Relaxed structures: Bi2O2Se

Films of Bi2O2Se with (101) faces were cut to different thicknesses. Each has the bulk's composition, and bare surfaces. The in-plane lattice was held at the bulk's, and all atoms relaxed.

The (101) surface of Bi2O2Se (I4/mmm), 3.7 Å film, relaxed in r2SCAN (VASP):
5
Lattice="6.7349 0.0109 0 -1.1323 3.7268 0 0 0 15.6157" pbc="T T F"
O 3.546 3.113 6.845
Bi 5.344 1.624 6.949
Se 1.139 0.346 7.808
Bi 2.536 2.806 8.667
O 4.335 1.317 8.771

The (101) surface of Bi2O2Se (I4/mmm), 3.7 Å film, relaxed in LDA (SIESTA):
5
Lattice="6.6674 -0.0012 0 -1.1276 3.7113 0 0 0 15.6157" pbc="T T F"
O 3.502 3.091 6.807
Bi 5.3 1.61 6.939
Se 1.127 0.342 7.808
Bi 2.493 2.784 8.676
O 4.292 1.304 8.809

The (101) surface of Bi2O2Se (I4/mmm), 7.4 Å film, relaxed in r2SCAN (VASP):
10
Lattice="6.7349 0.0109 0 -1.1323 3.7268 0 0 0 19.3068" pbc="T T F"
Bi 5.543 1.684 6.734
O 3.74 3.172 6.811
Se 1.162 0.353 7.797
O 4.636 1.409 8.686
Bi 2.851 2.902 8.735
Bi -0.566 1.863 10.572
O 4.383 3.367 10.621
Se 2.255 0.685 11.51
O 5.279 1.604 12.496
Bi 3.476 3.092 12.572

The (101) surface of Bi2O2Se (I4/mmm), 7.4 Å film, relaxed in LDA (SIESTA):
10
Lattice="6.6674 -0.0012 0 -1.1276 3.7113 0 0 0 19.3068" pbc="T T F"
Bi 5.454 1.657 6.734
O 3.662 3.14 6.782
Se 1.111 0.338 7.928
O 4.578 1.391 8.714
Bi 2.777 2.871 8.788
Bi -0.524 1.868 10.519
O 4.342 3.346 10.592
Se 2.27 0.69 11.378
O 5.258 1.598 12.525
Bi 3.466 3.08 12.572

The (101) surface of Bi2O2Se (I4/mmm), 11.1 Å film, relaxed in r2SCAN (VASP):
15
Lattice="6.7349 0.0109 0 -1.1323 3.7268 0 0 0 22.9979" pbc="T T F"
Bi 5.649 1.716 6.65
O 3.858 3.208 6.767
Se 1.261 0.383 7.749
O 4.757 1.445 8.608
Bi 3.034 2.957 8.735
Bi -0.327 1.936 10.389
O 4.565 3.422 10.539
Se 2.278 0.692 11.499
O 5.593 1.699 12.459
Bi 3.75 3.175 12.609
Bi 0.39 2.154 14.263
O 5.402 3.677 14.39
Se 3.295 1.001 15.249
O -0.435 1.903 16.23
Bi 4.51 3.406 16.348

The (101) surface of Bi2O2Se (I4/mmm), 11.1 Å film, relaxed in LDA (SIESTA):
15
Lattice="6.6674 -0.0012 0 -1.1276 3.7113 0 0 0 22.9979" pbc="T T F"
Bi 5.507 1.673 6.68
O 3.731 3.16 6.786
Se 1.201 0.365 7.855
O 4.646 1.412 8.67
Bi 2.907 2.91 8.832
Bi -0.343 1.923 10.34
O 4.489 3.391 10.531
Se 2.254 0.685 11.499
O 5.559 1.689 12.467
Bi 3.723 3.158 12.658
Bi 0.473 2.171 14.166
O 5.401 3.668 14.328
Se 3.307 1.005 15.143
O -0.351 1.92 16.212
Bi 4.54 3.406 16.318
